Crystal record: Gd3InP3 (Pnma)

The starting structure is that of Ca3InP3 (Pnma), with Ca replaced by Gd.

VASP relaxed the atoms and the lattice in PBE+U, with PBE PAW potentials (P, In_d, Gd), a 520 eV cutoff, Gaussian smearing of 0.1 eV, U = 6 eV on Gd f and 2×7×2 k-points along the computed cell's own vectors. The spins are collinear and spin–orbit coupling is left out, so no moment has an orbital part. An atom's moment is the part within a sphere round it, so the atoms' moments needn't add up to the cell's. In a test, a search of spin orders like the one below ended with antiparallel spins for three in four known antiferromagnets, and with parallel ones for seven in eight ferromagnets.

Computing times, on virtual CPUs of a shared Intel Xeon server
Method | k-points | Work | Runs | Total CPU time
PBE+U (VASP) | 2×7×2 | 1 cell of 28 atoms, relaxed | 4 | 53 h
A total includes any relaxation, mostly from another method's geometry, and further runs for band edges, spin states, other properties or references, whose cells and meshes can differ.

The PBE+U formation energy is against the pure elements, each relaxed by the same method, and has no fitted corrections. In a test on known compounds, such values lay typically 0.05 eV per atom from measured enthalpies, and over 0.18 in one case of ten. It doesn't show whether the crystal is stable against other compounds.

Property | Method and value
Net spin moment of the 28-atom cell | PBE+U gives 87.27 μB
Formation energy | PBE+U gives −1.064 eV/atom
Volume | PBE+U gives 24.00 Å³ per atom

In PBE+U the state given has parallel spins, and no gap or one of under 0.1 eV. Its spins started with sizes of 7 μB on Gd. The crystal was first relaxed from a start with parallel spins, and two other patterns of signs were then tried at that geometry. The first state is the one given. The nearest other had antiparallel spins that don't cancel, with a net moment of 73.05 μB for this cell, and lay 2 meV per atom of Gd above it. So small a difference leaves the true order open. The relaxation kept the symmetry of the atoms and their starting spins. Any distortions of under 0.02 Å were then averaged out.

The crystal is orthorhombic (Pnma). Its 28-atom cell in JSON:
{"lattice_angstrom": [[11.605, 0.0, 0.0], [0.0, 3.926, 0.0], [0.0, 0.0, 14.7469]], "species": ["P", "P", "P", "P", "P", "P", "P", "P", "P", "P", "P", "P", "In", "In", "In", "In", "Gd", "Gd", "Gd", "Gd", "Gd", "Gd", "Gd", "Gd", "Gd", "Gd", "Gd", "Gd"], "fractional": [[0.4287, 0.25, 0.4021], [0.0713, 0.75, 0.9021], [0.7484, 0.25, 0.8444], [0.7516, 0.75, 0.3444], [0.8742, 0.25, 0.5743], [0.3742, 0.25, 0.9257], [0.2484, 0.25, 0.6556], [0.1258, 0.75, 0.4257], [0.2516, 0.75, 0.1556], [0.9287, 0.25, 0.0979], [0.6258, 0.75, 0.0743], [0.5713, 0.75, 0.5979], [0.9937, 0.25, 0.7922], [0.5063, 0.75, 0.2922], [0.0063, 0.75, 0.2078], [0.4937, 0.25, 0.7078], [0.3436, 0.75, 0.5245], [0.2757, 0.75, 0.8031], [0.8436, 0.75, 0.9755], [0.1564, 0.25, 0.0245], [0.6564, 0.25, 0.4755], [0.9442, 0.25, 0.3939], [0.4442, 0.25, 0.1061], [0.0558, 0.75, 0.6061], [0.7243, 0.25, 0.1969], [0.2243, 0.25, 0.3031], [0.5558, 0.75, 0.8939], [0.7757, 0.75, 0.6969]]}

Spin moments in μB, in the same order of atoms:
PBE+U: −0.04 −0.04 −0.06 −0.06 −0.08 −0.08 −0.06 −0.08 −0.06 −0.04 −0.08 −0.04 −0.01 −0.01 −0.01 −0.01 6.92 6.97 6.92 6.92 6.92 6.98 6.98 6.98 6.97 6.97 6.98 6.97